Crystal record: Ba2Y2Te3SeH2 (Fmmm)

Ba2Y2Te3SeH2 was built from BaYSe2F (P4/mmm) by replacing F by H, then replacing 75% of the Se by Te in an ordered pattern.

The geometry is from HSE06 (VASP, 520 eV cutoff) under symmetry constraints. Values from r2SCAN (VASP) and the machine-learned potential PET-OMAD-S follow a separate relaxation.

Computing times, on virtual CPUs of a shared Intel Xeon server
Method | k-points | One run
HSE06 (VASP) | 2×2×2 | 9.7 min on 2 CPUs
r2SCAN (VASP) | 5×5×5 | 5.5 min on 2 CPUs
DD-PBE0 (VASP) | 3×3×3 | 5.1 min on 12 CPUs
PET-OMAD-S | n/a | under 1 s on 1 CPU
One run is the wall time to compute the 10-atom cell from scratch, at fixed geometry with those k-points, plus any analysis of its bands, orbitals and charges, which differs between methods. One run of DD-PBE0 (VASP) leaves out the run for its permittivity. Semilocal runs correct the energies, forces and stresses of HSE06 (VASP) for a coarse k-mesh, and a single run's time leaves them out.

Spin-orbit coupling is left out of the properties listed below, though the crystal holds Te. The HSE06 k-mesh is coarse, which can put its gap about 0.05 eV off.

data_Ba2Y2Te3SeH2
_symmetry_space_group_name_H-M 'Fmmm'
_symmetry_Int_Tables_number 69
_cell_length_a 8.69
_cell_length_b 11.568
_cell_length_c 11.91
_cell_angle_alpha 90
_cell_angle_beta 90
_cell_angle_gamma 90
loop_
_atom_site_label
_atom_site_fract_x
_atom_site_fract_y
_atom_site_fract_z
H1 0.25 0.25 0
Te1 0 0.25 0.25
Se1 0 0 0.5
Te2 0 0 0
Y1 0 0.26 0
Ba1 0.25 0 0.25

Band gap (eV): HSE06 gives 1.69, r2SCAN gives 1.35
Formation energy (eV/atom): HSE06 gives −1.526, r2SCAN gives −1.574, PET-OMAD-S gives −1.314
Volume per atom (Å³): HSE06 gives 29.93, r2SCAN gives 30.19, PET-OMAD-S gives 29.03
Bulk modulus (GPa): PET-OMAD-S gives 43
Harmonic-mean electron mass (m_e): r2SCAN gives 0.440

In HSE06 the gap is nearly direct in this ordered cell; the valence edge is mainly Te p; the conduction edge is mainly Y d. SG4 typically makes a semiconductor's gap 1.2 eV too narrow. SG4 in the program VASP disagrees on the band gap, giving 0.80 eV. PBEsol in the program VASP disagrees on the band gap, giving 0.83 eV.

At 0 K, PET-OMAD-S finds it unstable, with imaginary vibration at the zone centre (down to 83i cm⁻¹). Its HSE06 energy of mixing from BaYSe2H and BaYTe2H in the P4/mmm structure is +11 meV/atom.